Relaxed structures: AuSb2

The amount of Zn in AuSb2 was varied, by putting it in place of one Au atom in cells of 24 and 12 atoms. In each cell the atoms and the lattice relaxed.

Zn substituting for Au in AuSb2 (Pa-3), 12.5% Zn, relaxed in r2SCAN (VASP):
{"group": "R-3", "cell": {"a": 9.533, "c": 23.178}, "sites": [["Au", "3b", 0, 0, 0.5], ["Au", "9d", 0, 0.5, 0.5], ["Au", "9e", 0, 0.5, 0], ["Sb", "6c", 0, 0, 0.1876], ["Sb", "6c", 0, 0, 0.3119], ["Sb", "18f", 0.0017, 0.2514, 0.9381], ["Sb", "18f", 0.0066, 0.7537, 0.5631], ["Zn", "3a", 0, 0, 0]]}

Zn substituting for Au in AuSb2 (Pa-3), 12.5% Zn, relaxed in PBE (VASP):
{"group": "R-3", "cell": {"a": 9.605, "c": 23.322}, "sites": [["Au", "3b", 0, 0, 0.5], ["Au", "9d", 0, 0.5, 0.5], ["Au", "9e", 0, 0.5, 0], ["Sb", "6c", 0, 0, 0.1872], ["Sb", "6c", 0, 0, 0.3123], ["Sb", "18f", 0.0028, 0.2518, 0.9384], ["Sb", "18f", 0.006, 0.7532, 0.563], ["Zn", "3a", 0, 0, 0]]}

Zn substituting for Au in AuSb2 (Pa-3), 25% Zn, relaxed in r2SCAN (VASP):
{"group": "R-3", "cell": {"a": 9.564, "c": 11.49}, "sites": [["Au", "9e", 0, 0.5, 0], ["Sb", "6c", 0, 0, 0.3744], ["Sb", "18f", 0.0037, 0.2521, 0.8755], ["Zn", "3a", 0, 0, 0]]}

Zn substituting for Au in AuSb2 (Pa-3), 25% Zn, relaxed in PBE (VASP):
{"group": "R-3", "cell": {"a": 9.639, "c": 11.552}, "sites": [["Au", "9e", 0, 0.5, 0], ["Sb", "6c", 0, 0, 0.3736], ["Sb", "18f", 0.0031, 0.2517, 0.876], ["Zn", "3a", 0, 0, 0]]}
